Relaxed structures: YNbO4

The amount of N in YNbO4 was varied, by putting it in place of one O atom (3-fold site) in cells of 24 and 12 atoms. In each cell the atoms and the lattice relaxed.

N substituting for O (3-fold site) in YNbO4 (C2/c), 6.25% N, spin-polarized, relaxed in PBEsol (Quantum ESPRESSO):
24
Lattice="-0.1596 -5.441 -3.7505 -0.1328 5.4906 -3.8238 7.0608 0.0173 0.0039" pbc="T T T"
O 4.273 -0.282 -6.803
Nb 2.386 1.209 -6.595
O 0.47 -0.328 -6.461
O 2.128 -2.256 -5.092
O 5.673 3.213 -5.08
O 2.572 0.368 -4.873
Y 0.709 4.091 -4.772
Y 4.237 -1.351 -4.733
Nb 0.695 -1.135 -4.735
O 5.872 0.388 -4.555
O 2.827 3.17 -4.477
O 6.346 -2.274 -4.406
O 0.454 2.319 -3.213
N 3.953 -3.069 -3.105
O 0.891 -0.322 -2.994
Y 6.072 -4.025 -2.801
Nb 6.092 1.207 -2.836
Y 2.543 1.43 -2.837
O 4.178 -0.306 -2.668
O 1.071 -3.15 -2.463
O 4.643 2.329 -2.515
O 6.261 0.364 -1.114
Nb 4.375 -1.139 -0.954
O 2.501 0.353 -0.763

N substituting for O (3-fold site) in YNbO4 (C2/c), 12.5% N, spin-polarized, relaxed in PBEsol (Quantum ESPRESSO):
12
Lattice="-3.423 -0.0671 3.7814 3.7001 -0.0438 3.7701 3.5784 5.4848 -0.0878" pbc="T T T"
O 4.343 5.109 1.034
O 1.229 2.285 1.254
Y 1.016 4.045 2.748
Nb 4.568 4.27 2.735
O -0.901 0.294 3.036
O 3.154 3.082 3.007
N 0.745 2.297 4.367
O 4.767 5.076 4.462
Y 2.86 1.334 4.722
Nb -0.708 1.12 4.761
O 2.593 3.095 6.196
O -0.533 0.235 6.459
